Relaxed structures: W2Mo2CrC5

In W2Mo2CrC5, one C atom in 25 (site 4 of 5) was replaced by B or O. All runs used one cell of 50 atoms, in which the atoms and the lattice relaxed.

W2Mo2CrC5 (Amm2), relaxed in HSE06:
{"group": "Amm2", "cell": {"a": 2.781, "b": 2.861, "c": 24.619}, "sites": [["C", "2b", 0.5, 0, 0.133], ["C", "2b", 0.5, 0, 0.3379], ["C", "2b", 0.5, 0, 0.5308], ["C", "2b", 0.5, 0, 0.7359], ["C", "2b", 0.5, 0, 0.929], ["Cr", "2a", 0, 0, 0.4003], ["Mo", "2a", 0, 0, 0.2014], ["Mo", "2a", 0, 0, 0.996], ["W", "2a", 0, 0, 0.5986], ["W", "2a", 0, 0, 0.8038]]}

W2Mo2CrC5 (Amm2), relaxed in HSE03:
{"group": "Amm2", "cell": {"a": 2.782, "b": 2.863, "c": 24.637}, "sites": [["C", "2b", 0.5, 0, 0.133], ["C", "2b", 0.5, 0, 0.3379], ["C", "2b", 0.5, 0, 0.5308], ["C", "2b", 0.5, 0, 0.7358], ["C", "2b", 0.5, 0, 0.929], ["Cr", "2a", 0, 0, 0.4003], ["Mo", "2a", 0, 0, 0.2014], ["Mo", "2a", 0, 0, 0.9961], ["W", "2a", 0, 0, 0.5986], ["W", "2a", 0, 0, 0.8037]]}

B substituting for C (site 4 of 5) in W2Mo2CrC5 (Amm2), 1 in 25, relaxed in r2SCAN:
50
Lattice="5.5953 2.8827 0 2.7971 -5.7644 0 -2.7976 -1.4413 -12.4279" pbc="T T T"
Mo -0.001 -4.323 -12.327
Mo 2.797 -4.324 -12.333
Mo 0.001 -1.442 -12.327
Mo 2.797 -1.441 -12.328
Mo 2.798 1.442 -12.333
C 1.4 -4.324 -10.671
C 4.196 -4.323 -10.673
C -1.4 -1.44 -10.671
C 1.4 -1.441 -10.671
C 4.195 -1.441 -10.671
Cr -0.001 -5.765 -9.943
Cr 0 -2.882 -9.943
Cr 2.798 -2.883 -9.943
Cr 0 0 -9.943
Cr 2.797 0.001 -9.943
C 1.398 -5.764 -8.386
C 1.398 -2.883 -8.385
C 4.196 -2.882 -8.386
C 1.399 0 -8.386
C 4.196 0.001 -8.385
W 0 -4.322 -7.547
W 2.797 -4.323 -7.547
W 0 -1.442 -7.547
W 2.797 -1.441 -7.545
W 2.798 1.441 -7.547
C 1.397 -4.327 -5.868
C 4.196 -4.323 -5.869
C 1.406 -1.448 -5.867
C 4.189 -1.434 -5.867
C 4.197 1.445 -5.868
Mo 0 -2.882 -5.005
Mo 2.796 -2.884 -5.006
Mo 5.586 -2.88 -5.023
Mo 0.009 -0.002 -5.023
Mo 2.799 0.003 -5.006
C 1.402 -2.884 -3.304
C 4.202 -2.879 -3.306
B 6.994 -2.882 -3.324
C 1.393 -0.003 -3.306
C 4.193 0.002 -3.304
W 2.797 -1.441 -2.455
W 2.802 -4.31 -2.446
W 5.588 -1.431 -2.446
W 2.793 1.428 -2.446
W 5.602 1.432 -2.446
C 4.196 -4.323 -0.763
C 1.404 -1.439 -0.768
C 4.19 -1.443 -0.768
C 6.994 -1.438 -0.774
C 4.197 1.439 -0.774

B substituting for C (site 4 of 5) in W2Mo2CrC5 (Amm2), 1 in 25, relaxed in PBEsol:
50
Lattice="5.5774 2.8649 0 2.7882 -5.7288 0 -2.7887 -1.4325 -12.3512" pbc="T T T"
Mo 2.788 -4.297 -12.254
Mo 2.789 1.433 -12.254
Mo -0.001 -4.296 -12.248
Mo 0.001 -1.433 -12.248
Mo 2.788 -1.432 -12.249
C 1.395 -4.297 -10.601
C 4.183 -4.296 -10.603
C -1.396 -1.432 -10.601
C 1.395 -1.432 -10.601
C 4.182 -1.432 -10.601
Cr -0.001 -5.729 -9.883
Cr 0 -2.865 -9.883
Cr 2.789 -2.865 -9.883
Cr 0 0 -9.883
Cr 2.788 0.001 -9.883
C 1.394 -5.729 -8.341
C 1.394 -2.865 -8.341
C 4.182 -2.864 -8.342
C 1.395 0 -8.342
C 4.183 0.001 -8.341
W -0.001 -4.295 -7.502
W 2.788 -4.296 -7.503
W 0 -1.434 -7.502
W 2.788 -1.432 -7.501
W 2.789 1.432 -7.503
C 1.393 -4.3 -5.828
C 4.183 -4.296 -5.832
C 1.402 -1.439 -5.829
C 4.175 -1.425 -5.829
C 4.184 1.436 -5.828
Mo 0 -2.865 -4.974
Mo 2.787 -2.867 -4.974
Mo 5.566 -2.862 -4.993
Mo 0.011 -0.002 -4.993
Mo 2.79 0.003 -4.974
C 1.397 -2.868 -3.288
C 4.19 -2.861 -3.289
B 6.971 -2.864 -3.307
C 1.387 -0.003 -3.289
C 4.18 0.004 -3.288
W 2.794 -4.283 -2.43
W 2.788 -1.432 -2.439
W 5.569 -1.421 -2.429
W 2.783 1.419 -2.43
W 5.585 1.422 -2.429
C 4.183 -4.296 -0.753
C 1.4 -1.43 -0.759
C 4.177 -1.434 -0.759
C 6.971 -1.43 -0.765
C 4.183 1.431 -0.765

B substituting for C (site 4 of 5) in W2Mo2CrC5 (Amm2), 1 in 25, relaxed in HSE06:
50
Lattice="5.5674 2.8639 0 2.7832 -5.7267 0 -2.7837 -1.4319 -12.3313" pbc="T T T"
Mo -0.001 -4.294 -12.224
Mo 2.784 -4.295 -12.23
Mo 0.001 -1.432 -12.224
Mo 2.783 -1.432 -12.225
Mo 2.783 1.432 -12.23
C 1.393 -4.296 -10.577
C 4.175 -4.295 -10.578
C -1.394 -1.431 -10.577
C 1.393 -1.432 -10.576
C 4.174 -1.431 -10.576
Cr -0.001 -5.727 -9.871
Cr 0 -2.863 -9.87
Cr 2.784 -2.864 -9.87
Cr 0 0 -9.871
Cr 2.783 0.001 -9.87
C 1.391 -5.727 -8.335
C 1.391 -2.864 -8.334
C 4.175 -2.863 -8.335
C 1.392 0 -8.335
C 4.176 0.001 -8.334
W 0 -4.294 -7.496
W 2.783 -4.295 -7.496
W 0 -1.433 -7.496
W 2.783 -1.432 -7.494
W 2.784 1.432 -7.496
C 1.39 -4.3 -5.822
C 4.175 -4.295 -5.825
C 1.4 -1.438 -5.822
C 4.167 -1.425 -5.822
C 4.177 1.437 -5.822
Mo 0 -2.863 -4.967
Mo 2.781 -2.866 -4.968
Mo 5.557 -2.861 -4.987
Mo 0.01 -0.002 -4.987
Mo 2.786 0.003 -4.968
C 1.395 -2.866 -3.281
C 4.182 -2.86 -3.283
B 6.959 -2.863 -3.302
C 1.385 -0.003 -3.283
C 4.172 0.003 -3.281
W 2.789 -4.281 -2.424
W 2.783 -1.432 -2.433
W 5.56 -1.421 -2.424
W 2.778 1.418 -2.424
W 5.575 1.422 -2.424
C 1.398 -1.43 -0.752
C 4.169 -1.433 -0.752
C 6.959 -1.429 -0.759
C 4.175 1.429 -0.759
C 4.175 -4.295 -0.747

B substituting for C (site 4 of 5) in W2Mo2CrC5 (Amm2), 1 in 25, relaxed in HSE03:
50
Lattice="5.5697 2.8654 0 2.7843 -5.7298 0 -2.7849 -1.4327 -12.3418" pbc="T T T"
Mo -0.001 -4.297 -12.234
Mo 2.785 -4.298 -12.24
Mo 0.001 -1.433 -12.234
Mo 2.785 -1.432 -12.235
Mo 2.785 1.433 -12.24
C 1.394 -4.298 -10.586
C 4.177 -4.297 -10.588
C -1.394 -1.432 -10.586
C 1.394 -1.433 -10.586
C 4.176 -1.432 -10.586
Cr -0.001 -5.73 -9.879
Cr 0 -2.865 -9.878
Cr 2.785 -2.865 -9.878
Cr 0 0 -9.879
Cr 2.784 0.001 -9.878
C 1.392 -5.73 -8.341
C 1.392 -2.866 -8.341
C 4.177 -2.864 -8.342
C 1.393 0 -8.342
C 4.177 0.001 -8.341
W 0 -4.296 -7.502
W 2.784 -4.297 -7.502
W 0 -1.434 -7.502
W 2.785 -1.432 -7.5
W 2.785 1.433 -7.502
C 1.391 -4.302 -5.827
C 4.177 -4.297 -5.83
C 1.4 -1.439 -5.827
C 4.169 -1.426 -5.827
C 4.178 1.437 -5.827
Mo 0 -2.865 -4.972
Mo 2.783 -2.868 -4.972
Mo 5.559 -2.863 -4.991
Mo 0.01 -0.002 -4.991
Mo 2.787 0.003 -4.972
C 1.396 -2.868 -3.284
C 4.183 -2.861 -3.286
B 6.962 -2.865 -3.305
C 1.386 -0.003 -3.286
C 4.174 0.003 -3.284
W 2.79 -4.283 -2.426
W 2.785 -1.432 -2.435
W 5.562 -1.422 -2.426
W 2.78 1.419 -2.426
W 5.577 1.423 -2.426
C 1.398 -1.431 -0.753
C 4.171 -1.434 -0.753
C 6.962 -1.43 -0.76
C 4.177 1.43 -0.76
C 4.177 -4.297 -0.748

O substituting for C (site 4 of 5) in W2Mo2CrC5 (Amm2), 1 in 25, relaxed in r2SCAN:
50
Lattice="5.595 2.8782 0 2.7973 -5.7561 0 -2.7975 -1.4391 -12.396" pbc="T T T"
Mo 0 -4.318 -12.309
Mo 2.798 -4.316 -12.311
Mo 0 -1.438 -12.309
Mo 2.797 -1.439 -12.307
Mo 2.797 1.438 -12.311
C 1.399 -4.317 -10.655
C 4.196 -4.317 -10.654
C -1.399 -1.439 -10.655
C 1.397 -1.439 -10.655
C 4.197 -1.439 -10.655
Cr 0.001 -5.756 -9.925
Cr 0 -2.878 -9.924
Cr 2.798 -2.878 -9.924
Cr -0.001 0 -9.925
Cr 2.797 0.001 -9.924
C 1.399 -5.756 -8.366
C 1.398 -2.879 -8.365
C 4.196 -2.878 -8.366
C 1.399 0 -8.366
C 4.196 0.001 -8.365
W 0 -4.317 -7.524
W 2.797 -4.317 -7.526
W 0 -1.439 -7.524
W 2.797 -1.439 -7.526
W 2.798 1.439 -7.526
C 4.196 -4.317 -5.855
C 1.4 -4.322 -5.84
C 1.394 -1.433 -5.847
C 4.201 -1.445 -5.847
C 4.195 1.444 -5.84
Mo 0 -2.878 -4.983
Mo 2.798 -2.88 -4.985
Mo 5.578 -2.878 -5.004
Mo 0.017 0 -5.004
Mo 2.797 0.002 -4.985
C 1.398 -2.892 -3.279
C 4.205 -2.874 -3.28
O 6.994 -2.878 -3.277
C 1.39 -0.004 -3.28
C 4.197 0.015 -3.279
W 2.817 -4.304 -2.435
W 0.021 -1.456 -2.434
W 2.797 -1.439 -2.445
W 5.574 -1.422 -2.434
W 2.777 1.426 -2.435
C 4.196 -4.317 -0.778
C 1.395 -1.448 -0.775
C 4.2 -1.43 -0.775
C 6.996 -1.442 -0.783
C 4.194 1.442 -0.783

O substituting for C (site 4 of 5) in W2Mo2CrC5 (Amm2), 1 in 25, relaxed in PBEsol:
50
Lattice="5.5748 2.8612 0 2.7873 -5.7223 0 -2.7874 -1.4306 -12.322" pbc="T T T"
Mo 0 -4.293 -12.232
Mo 2.788 -4.29 -12.234
Mo 0 -1.43 -12.232
Mo 2.787 -1.431 -12.231
Mo 2.787 1.429 -12.234
C 1.394 -4.292 -10.586
C 4.181 -4.292 -10.585
C -1.394 -1.43 -10.586
C 1.393 -1.431 -10.586
C 4.182 -1.431 -10.586
Cr 0.001 -5.722 -9.866
Cr 0 -2.861 -9.866
Cr 2.788 -2.862 -9.865
Cr -0.001 0 -9.866
Cr 2.787 0 -9.865
C 1.394 -5.722 -8.324
C 1.394 -2.862 -8.323
C 4.181 -2.861 -8.324
C 1.394 0 -8.324
C 4.181 0.001 -8.323
W 0 -4.292 -7.481
W 2.787 -4.292 -7.483
W 0 -1.43 -7.481
W 2.787 -1.431 -7.483
W 2.788 1.431 -7.483
C 1.395 -4.296 -5.805
C 4.181 -4.292 -5.817
C 1.39 -1.425 -5.81
C 4.185 -1.436 -5.81
C 4.18 1.435 -5.805
Mo 0 -2.861 -4.954
Mo 2.788 -2.863 -4.955
Mo 5.56 -2.861 -4.971
Mo 0.015 0 -4.971
Mo 2.787 0.002 -4.955
C 1.393 -2.874 -3.264
C 4.187 -2.858 -3.266
O 6.968 -2.861 -3.261
C 1.387 -0.003 -3.266
C 4.181 0.012 -3.264
W 2.805 -4.281 -2.421
W 2.787 -1.431 -2.43
W 5.556 -1.416 -2.42
W 2.77 1.42 -2.421
W 5.593 1.416 -2.42
C 4.181 -4.292 -0.768
C 1.39 -1.438 -0.766
C 4.184 -1.423 -0.766
C 6.97 -1.432 -0.773
C 4.179 1.432 -0.773

O substituting for C (site 4 of 5) in W2Mo2CrC5 (Amm2), 1 in 25, relaxed in HSE06:
50
Lattice="5.5669 2.8594 0 2.7832 -5.7184 0 -2.7835 -1.4297 -12.2979" pbc="T T T"
Mo 0 -4.29 -12.204
Mo 2.784 -4.288 -12.206
Mo 0 -1.429 -12.204
Mo 2.783 -1.43 -12.203
Mo 2.783 1.428 -12.206
C 1.392 -4.289 -10.562
C 4.175 -4.289 -10.561
C -1.392 -1.429 -10.562
C 1.39 -1.429 -10.562
C 4.176 -1.43 -10.562
Cr 0.001 -5.718 -9.85
Cr -0.001 0 -9.85
Cr 0 -2.859 -9.85
Cr 2.783 -2.859 -9.849
Cr 2.783 0 -9.849
C 1.392 -5.718 -8.313
C 1.391 -2.86 -8.312
C 4.175 -2.859 -8.313
C 1.392 0 -8.313
C 4.176 0.001 -8.312
W 0 -4.289 -7.471
W 2.783 -4.288 -7.472
W 0 -1.43 -7.471
W 2.783 -1.43 -7.473
W 2.784 1.429 -7.472
C 1.393 -4.293 -5.794
C 4.175 -4.289 -5.807
C 1.386 -1.424 -5.8
C 4.18 -1.435 -5.8
C 4.174 1.434 -5.794
Mo 5.551 -2.859 -4.965
Mo 0.016 0 -4.965
Mo 0 -2.859 -4.946
Mo 2.784 -2.86 -4.947
Mo 2.783 0.001 -4.947
C 1.39 -2.872 -3.257
C 4.182 -2.856 -3.258
O 6.958 -2.859 -3.252
C 1.385 -0.003 -3.258
C 4.176 0.013 -3.257
W 2.802 -4.277 -2.414
W 2.783 -1.43 -2.423
W 5.547 -1.414 -2.414
W 2.765 1.418 -2.414
W 5.587 1.415 -2.414
C 4.175 -4.289 -0.763
C 1.387 -1.438 -0.759
C 4.179 -1.421 -0.759
C 6.96 -1.432 -0.767
C 4.173 1.432 -0.767

O substituting for C (site 4 of 5) in W2Mo2CrC5 (Amm2), 1 in 25, relaxed in HSE03:
50
Lattice="5.5696 2.8615 0 2.7846 -5.7227 0 -2.7848 -1.4308 -12.3058" pbc="T T T"
Mo 0 -4.293 -12.212
Mo 2.785 -4.291 -12.214
Mo 0 -1.43 -12.212
Mo 2.785 -1.431 -12.211
Mo 2.784 1.429 -12.214
C 1.393 -4.292 -10.569
C 4.177 -4.292 -10.568
C -1.393 -1.43 -10.569
C 1.391 -1.43 -10.569
C 4.178 -1.431 -10.569
Cr 0.001 -5.723 -9.856
Cr 0 -2.861 -9.856
Cr 2.785 -2.862 -9.856
Cr -0.001 0 -9.856
Cr 2.785 0 -9.856
C 1.392 -5.723 -8.318
C 1.392 -2.863 -8.317
C 4.177 -2.862 -8.318
C 1.393 0 -8.318
C 4.178 0.001 -8.317
W 0 -4.292 -7.475
W 2.784 -4.292 -7.477
W 0 -1.431 -7.475
W 2.785 -1.431 -7.477
W 2.785 1.431 -7.477
C 1.394 -4.296 -5.798
C 4.177 -4.292 -5.811
C 1.387 -1.425 -5.804
C 4.182 -1.436 -5.804
C 4.176 1.435 -5.798
Mo 2.785 -2.863 -4.951
Mo 5.553 -2.861 -4.968
Mo 0.016 0 -4.968
Mo 2.784 0.001 -4.951
Mo 0 -2.861 -4.949
C 1.391 -2.874 -3.259
C 4.184 -2.858 -3.26
O 6.962 -2.861 -3.254
C 1.386 -0.003 -3.26
C 4.178 0.013 -3.259
W 2.803 -4.28 -2.416
W 2.785 -1.431 -2.424
W 5.55 -1.415 -2.415
W 2.766 1.419 -2.416
W 5.589 1.415 -2.415
C 4.177 -4.292 -0.763
C 1.388 -1.439 -0.76
C 4.181 -1.422 -0.76
C 6.964 -1.433 -0.768
C 4.175 1.433 -0.768
